Relaxed structures: Ti2Si3C5

In Ti2Si3C5, one C atom in 25 (next to 2 Si and 2 Ti) was replaced by B or Ge. All runs used one cell of 50 atoms, in which the atoms and the lattice relaxed.

Ti2Si3C5 (I-4m2), relaxed in HSE06:
{"group": "I-4m2", "cell": {"a": 3.151, "c": 22.827}, "sites": [["C", "2a", 0, 0, 0], ["C", "4e", 0, 0, 0.2033], ["C", "4e", 0, 0, 0.3905], ["Si", "2c", 0, 0.5, 0.25], ["Si", "4f", 0, 0.5, 0.6558], ["Ti", "4f", 0, 0.5, 0.0539]]}

Ti2Si3C5 (I-4m2), relaxed in r2SCAN+D3(BJ)-ATM:
{"group": "I-4m2", "cell": {"a": 3.149, "c": 22.861}, "sites": [["C", "2a", 0, 0, 0], ["C", "4e", 0, 0, 0.2034], ["C", "4e", 0, 0, 0.39], ["Si", "2c", 0, 0.5, 0.25], ["Si", "4f", 0, 0.5, 0.6558], ["Ti", "4f", 0, 0.5, 0.054]]}

B substituting for C (next to 2 Si and 2 Ti) in Ti2Si3C5 (I-4m2), 1 in 25, spin-polarized, relaxed in HSE06:
50
Lattice="-3.1656 -6.2909 0 6.3304 -3.1451 0 -1.5824 4.718 11.4665" pbc="T T T"
C -3.14 -6.29 0.033
C 3.14 -6.292 0.033
C 0.02 -3.153 0.029
C 3.145 -3.138 0.029
Ti 0.004 -4.731 1.24
Ti 3.161 -1.559 1.24
Ti 3.165 -7.863 1.263
Ti 3.159 -4.714 1.259
Ti 0.006 -1.576 1.259
C -1.575 -4.72 2.514
C 1.577 -4.718 2.518
C -1.583 -1.573 2.514
C 1.588 -1.573 2.518
C 4.739 -1.57 2.514
Si 1.578 -6.289 3.574
Si -1.581 -3.149 3.571
Si 1.582 -3.145 3.576
Si 4.746 -3.142 3.571
Si 1.587 -0.001 3.574
C -3.167 -3.143 4.649
C 0.001 -0.003 4.649
C -0.003 -3.151 4.657
C 3.168 -3.14 4.657
C 3.165 0 4.662
Si 0.003 -4.723 5.733
Si 3.174 -4.714 5.72
Si -0.009 -1.577 5.72
Si 3.162 -1.567 5.733
Si 0 1.573 5.709
C -1.594 -4.709 6.778
C 1.601 -4.707 6.783
C -1.583 -1.573 6.796
C 1.564 -1.584 6.783
C 4.759 -1.582 6.778
Si -1.554 -3.15 7.887
Si 1.582 -3.145 7.891
Si -1.612 0.004 7.887
Si 1.489 0 7.852
Si 4.841 0 7.852
C -3.109 -3.146 8.945
C -0.057 0.001 8.945
B 3.165 0 8.918
C 0.015 -3.18 8.95
C 3.15 -3.111 8.95
Ti -3.17 -1.565 10.215
Ti 0.004 -1.581 10.215
Ti 0 1.573 10.223
Ti 3.162 -1.593 10.332
Ti 3.169 1.593 10.332
C -1.583 -1.573 11.436

B substituting for C (next to 2 Si and 2 Ti) in Ti2Si3C5 (I-4m2), 1 in 25, spin-polarized, relaxed in PBEsol:
50
Lattice="-3.1618 -6.2805 0 6.3227 -3.1399 0 -1.5805 4.7102 11.4894" pbc="T T T"
C -3.133 -6.281 0.035
C 3.132 -6.279 0.035
C 0.023 -3.148 0.03
C 3.138 -3.132 0.03
Ti 0.004 -4.726 1.236
Ti 3.157 -1.554 1.236
Ti 3.161 -7.85 1.261
Ti 3.156 -4.705 1.258
Ti 0.005 -1.575 1.258
C -1.572 -4.712 2.516
C 1.574 -4.709 2.522
C -1.581 -1.57 2.519
C 1.587 -1.571 2.522
C 4.733 -1.568 2.516
Si 1.576 -6.279 3.575
Si -1.579 -3.144 3.573
Si 1.581 -3.14 3.578
Si 4.74 -3.136 3.573
Si 1.585 -0.001 3.575
C -3.162 -3.138 4.657
C -0.003 -3.146 4.667
C 3.164 -3.134 4.667
C 0.001 -0.003 4.657
C 3.161 0 4.67
Si 0.003 -4.716 5.745
Si 3.171 -4.707 5.731
Si -0.01 -1.573 5.731
Si 3.158 -1.564 5.745
Si 0 1.57 5.72
C -1.591 -4.702 6.792
C 1.598 -4.7 6.796
C -1.581 -1.57 6.81
C 1.563 -1.58 6.796
C 4.752 -1.579 6.792
Si -1.551 -3.145 7.906
Si 1.581 -3.14 7.908
Si -1.611 0.005 7.906
Si 1.489 0 7.878
Si 4.834 0.001 7.878
B 3.161 0 8.946
C 0.016 -3.18 8.965
C -3.103 -3.139 8.965
C 3.145 -3.1 8.965
C -0.059 -0.001 8.965
Ti -3.168 -1.558 10.237
Ti 0.006 -1.582 10.237
Ti 0 1.57 10.248
Ti 3.158 -1.593 10.36
Ti 3.165 1.594 10.36
C -1.581 -1.57 11.454

B substituting for C (next to 2 Si and 2 Ti) in Ti2Si3C5 (I-4m2), 1 in 25, spin-polarized, relaxed in r2SCAN:
50
Lattice="-3.1716 -6.3029 0 6.3425 -3.1511 0 -1.5855 4.727 11.5096" pbc="T T T"
C -3.147 -6.302 0.033
C 3.147 -6.304 0.033
C 0.02 -3.159 0.029
C 3.151 -3.144 0.029
Ti 0.004 -4.741 1.247
Ti 3.167 -1.562 1.247
Ti 3.171 -7.878 1.27
Ti 3.165 -4.723 1.266
Ti 0.006 -1.579 1.266
C -1.578 -4.729 2.533
C 1.58 -4.727 2.537
C -1.586 -1.576 2.534
C 1.591 -1.576 2.537
C 4.749 -1.573 2.533
Si 1.581 -6.302 3.589
Si -1.584 -3.155 3.586
Si 1.586 -3.151 3.591
Si 4.755 -3.148 3.586
Si 1.59 -0.001 3.589
C -0.003 -3.156 4.678
C -3.172 -3.149 4.669
C 3.174 -3.146 4.678
C 0.001 -0.003 4.669
C 3.171 0 4.682
Si 3.18 -4.723 5.741
Si -0.009 -1.58 5.741
Si 0 1.576 5.731
Si 0.003 -4.732 5.754
Si 3.168 -1.57 5.754
C -1.596 -4.718 6.802
C 1.603 -4.716 6.806
C -1.586 -1.576 6.819
C 1.568 -1.587 6.806
C 4.767 -1.585 6.802
Si -1.557 -3.156 7.915
Si 1.586 -3.151 7.919
Si -1.615 0.004 7.915
Si 1.494 0 7.882
Si 4.849 0 7.882
B 3.171 0 8.945
C -3.115 -3.152 8.969
C 0.014 -3.184 8.974
C 3.157 -3.118 8.974
C -0.057 0.001 8.969
Ti -3.176 -1.568 10.251
Ti 0.005 -1.584 10.251
Ti 0 1.576 10.259
Ti 3.168 -1.595 10.365
Ti 3.174 1.595 10.365
C -1.586 -1.576 11.48

B substituting for C (next to 2 Si and 2 Ti) in Ti2Si3C5 (I-4m2), 1 in 25, spin-polarized, relaxed in r2SCAN+D3(BJ)-ATM:
50
Lattice="-3.1633 -6.2862 0 6.3259 -3.1427 0 -1.5813 4.7144 11.4831" pbc="T T T"
C -3.139 -6.285 0.033
C 3.139 -6.287 0.033
C 0.02 -3.15 0.029
C 3.143 -3.136 0.029
Ti 0.004 -4.728 1.244
Ti 3.159 -1.558 1.244
Ti 3.163 -7.857 1.267
Ti 3.157 -4.71 1.264
Ti 0.006 -1.575 1.264
C -1.574 -4.717 2.528
C 1.576 -4.714 2.532
C -1.582 -1.572 2.529
C 1.587 -1.572 2.532
C 4.736 -1.569 2.528
Si 1.577 -6.285 3.581
Si -1.58 -3.146 3.578
Si 1.581 -3.143 3.583
Si 4.742 -3.14 3.578
Si 1.586 -0.001 3.581
C -3.164 -3.14 4.659
C -0.003 -3.148 4.667
C 3.166 -3.138 4.667
C 0.001 -0.003 4.659
C 3.163 0 4.671
Si 0.003 -4.72 5.741
Si 3.172 -4.711 5.728
Si -0.009 -1.575 5.728
Si 3.16 -1.566 5.741
Si 0 1.572 5.718
C -1.592 -4.705 6.786
C 1.599 -4.703 6.79
C -1.582 -1.572 6.803
C 1.564 -1.583 6.79
C 4.755 -1.581 6.786
Si -1.552 -3.147 7.896
Si 1.581 -3.143 7.9
Si -1.611 0.004 7.896
Si 1.49 0 7.864
Si 4.836 0 7.864
C -3.106 -3.143 8.948
C -0.057 0 8.948
B 3.163 0 8.924
C 0.015 -3.177 8.952
C 3.148 -3.109 8.952
Ti -3.168 -1.563 10.227
Ti 0.005 -1.58 10.227
Ti 0 1.572 10.235
Ti 3.16 -1.589 10.34
Ti 3.166 1.59 10.34
C -1.582 -1.572 11.453

Ge substituting for C (next to 2 Si and 2 Ti) in Ti2Si3C5 (I-4m2), 1 in 25, relaxed in HSE06:
50
Lattice="-3.1767 -6.335 0 6.3591 -3.1703 0 -1.5912 4.7527 11.5369" pbc="T T T"
C 3.087 -6.371 0.09
C -3.083 -6.302 0.09
C 0.062 -3.21 0.072
C 3.119 -3.127 0.072
Ti 0.037 -4.793 1.263
Ti 3.181 -4.743 1.259
Ti 0 -1.594 1.259
Ti 3.145 -1.544 1.263
Ti 3.182 -7.921 1.35
C 1.606 -4.755 2.539
C -1.55 -4.748 2.546
C -1.589 -1.583 2.529
C 1.575 -1.582 2.539
C 4.732 -1.59 2.546
Si 1.586 -6.334 3.59
Si -1.578 -3.166 3.586
Si 1.591 -3.169 3.587
Si 4.759 -3.172 3.586
Si 1.595 -0.003 3.59
C -3.18 -3.161 4.661
C 0.002 -3.177 4.674
C 3.179 -3.161 4.674
C 0.003 -0.006 4.661
C 3.179 -0.001 4.676
Si 0.009 -4.763 5.741
Si 3.191 -4.741 5.727
Si -0.01 -1.596 5.727
Si 3.173 -1.574 5.741
Si -0.001 1.584 5.707
C -1.594 -4.732 6.781
C 1.611 -4.741 6.794
C -1.589 -1.583 6.803
C 1.57 -1.596 6.794
C 4.775 -1.606 6.781
Si 1.379 0.013 7.807
Si 4.979 -0.015 7.807
Si -1.523 -3.16 7.906
Si 1.591 -3.169 7.923
Si -1.655 -0.007 7.906
C -3.072 -3.218 8.949
C -0.106 0.051 8.949
C 3.15 -3.236 8.979
C 0.031 -3.101 8.979
Ge 3.179 -0.001 9.234
Ti -3.194 -1.68 10.249
Ti 0.016 -1.487 10.249
Ti -0.001 1.584 10.272
Ti 3.161 -1.971 10.577
Ti 3.197 1.969 10.577
C -1.589 -1.583 11.457

Ge substituting for C (next to 2 Si and 2 Ti) in Ti2Si3C5 (I-4m2), 1 in 25, relaxed in PBEsol:
50
Lattice="-3.1698 -6.3252 0 6.3472 -3.1664 0 -1.5887 4.7458 11.5556" pbc="T T T"
C 3.073 -6.364 0.09
C -3.067 -6.289 0.09
C 0.065 -3.205 0.07
C 3.111 -3.124 0.07
Ti 0.039 -4.791 1.258
Ti 3.18 -4.737 1.253
Ti -0.004 -1.592 1.253
Ti 3.137 -1.538 1.258
Ti 3.177 -7.91 1.353
C -1.543 -4.739 2.549
C 1.606 -4.748 2.539
C -1.586 -1.581 2.532
C 1.57 -1.58 2.539
C 4.719 -1.589 2.549
Si 1.584 -6.325 3.588
Si -1.574 -3.159 3.588
Si 1.588 -3.164 3.584
Si 4.75 -3.169 3.588
Si 1.592 -0.003 3.588
C -3.174 -3.157 4.67
C 0.004 -3.171 4.681
C 3.171 -3.157 4.681
C 0.003 -0.005 4.67
C 3.173 -0.002 4.681
Si 0.01 -4.755 5.748
Si 3.184 -4.736 5.736
Si -0.009 -1.592 5.736
Si 3.166 -1.573 5.748
Si -0.001 1.582 5.719
C -1.585 -4.724 6.795
C 1.603 -4.735 6.807
C -1.586 -1.581 6.812
C 1.573 -1.593 6.807
C 4.761 -1.604 6.795
Si 1.379 0.012 7.822
Si 4.967 -0.015 7.822
Si -1.518 -3.153 7.921
Si 1.588 -3.164 7.938
Si -1.653 -0.009 7.921
C -3.068 -3.216 8.96
C 3.144 -3.234 8.991
C 0.032 -3.094 8.991
C -0.103 0.054 8.96
Ge 3.173 -0.002 9.292
Ti -3.189 -1.685 10.267
Ti 0.018 -1.477 10.267
Ti -0.001 1.582 10.291
Ti 3.151 -1.995 10.609
Ti 3.194 1.992 10.609
C -1.586 -1.581 11.471

Ge substituting for C (next to 2 Si and 2 Ti) in Ti2Si3C5 (I-4m2), 1 in 25, relaxed in r2SCAN:
50
Lattice="-3.1829 -6.3451 0 6.3709 -3.1751 0 -1.594 4.7601 11.5823" pbc="T T T"
C 3.093 -6.379 0.089
C -3.089 -6.313 0.089
C 0.063 -3.214 0.073
C 3.124 -3.134 0.073
Ti 0.035 -4.802 1.27
Ti 3.186 -4.751 1.268
Ti 0.001 -1.596 1.268
Ti 3.152 -1.545 1.27
Ti 3.188 -7.934 1.355
C -1.592 -1.586 2.548
C -1.555 -4.755 2.564
C 1.607 -4.762 2.558
C 1.58 -1.585 2.558
C 4.742 -1.592 2.564
Si 1.589 -6.345 3.605
Si -1.581 -3.171 3.602
Si 1.594 -3.174 3.602
Si 4.768 -3.176 3.602
Si 1.598 -0.003 3.605
C -3.186 -3.167 4.683
C 0.002 -3.181 4.695
C 3.185 -3.166 4.695
C 0.002 -0.005 4.683
C 3.185 -0.001 4.697
Si 3.197 -4.749 5.749
Si -0.01 -1.598 5.749
Si -0.001 1.587 5.731
Si 0.009 -4.77 5.763
Si 3.178 -1.577 5.763
C -1.596 -4.741 6.807
C 1.613 -4.749 6.819
C -1.592 -1.586 6.827
C 1.574 -1.598 6.819
C 4.783 -1.607 6.807
Si 1.385 0.012 7.838
Si 4.985 -0.014 7.838
Si -1.528 -3.165 7.935
Si -1.656 -0.007 7.935
Si 1.594 -3.174 7.952
C -3.08 -3.221 8.974
C 3.157 -3.238 9.004
C 0.03 -3.109 9.004
C -0.104 0.049 8.974
Ge 3.185 -0.001 9.266
Ti -3.2 -1.68 10.287
Ti 0.016 -1.492 10.287
Ti -0.001 1.587 10.31
Ti 3.167 -1.97 10.615
Ti 3.202 1.968 10.615
C -1.592 -1.586 11.502

Ge substituting for C (next to 2 Si and 2 Ti) in Ti2Si3C5 (I-4m2), 1 in 25, relaxed in r2SCAN+D3(BJ)-ATM:
50
Lattice="-3.1739 -6.3284 0 6.354 -3.1673 0 -1.5901 4.7479 11.5548" pbc="T T T"
C 3.084 -6.364 0.089
C -3.079 -6.296 0.089
C 0.063 -3.205 0.072
C 3.116 -3.126 0.072
Ti 0.036 -4.79 1.267
Ti 3.179 -4.739 1.265
Ti 0 -1.592 1.265
Ti 3.143 -1.54 1.267
Ti 3.179 -7.913 1.353
C -1.588 -1.582 2.544
C 1.603 -4.75 2.553
C -1.549 -4.743 2.559
C 1.575 -1.581 2.553
C 4.728 -1.588 2.559
Si 1.585 -6.328 3.597
Si -1.576 -3.162 3.594
Si 1.589 -3.165 3.594
Si 4.755 -3.169 3.594
Si 1.594 -0.003 3.597
C -3.177 -3.159 4.672
C 0.003 -3.173 4.684
C 3.176 -3.158 4.684
C 0.002 -0.005 4.672
C 3.176 -0.001 4.686
Si 0.009 -4.758 5.749
Si 3.188 -4.738 5.736
Si -0.009 -1.593 5.736
Si 3.17 -1.573 5.749
Si -0.001 1.582 5.717
C -1.591 -4.728 6.791
C 1.608 -4.737 6.803
C -1.588 -1.582 6.81
C 1.571 -1.594 6.803
C 4.77 -1.603 6.791
Si 1.383 0.012 7.819
Si 4.97 -0.015 7.819
Si -1.522 -3.156 7.915
Si 1.589 -3.165 7.932
Si -1.653 -0.007 7.915
C -3.071 -3.214 8.951
C 3.148 -3.232 8.981
C 0.031 -3.099 8.981
C -0.104 0.05 8.951
Ge 3.176 -0.001 9.25
Ti -3.192 -1.677 10.26
Ti 0.017 -1.486 10.26
Ti -0.001 1.582 10.284
Ti 3.159 -1.969 10.59
Ti 3.194 1.967 10.59
C -1.588 -1.582 11.473
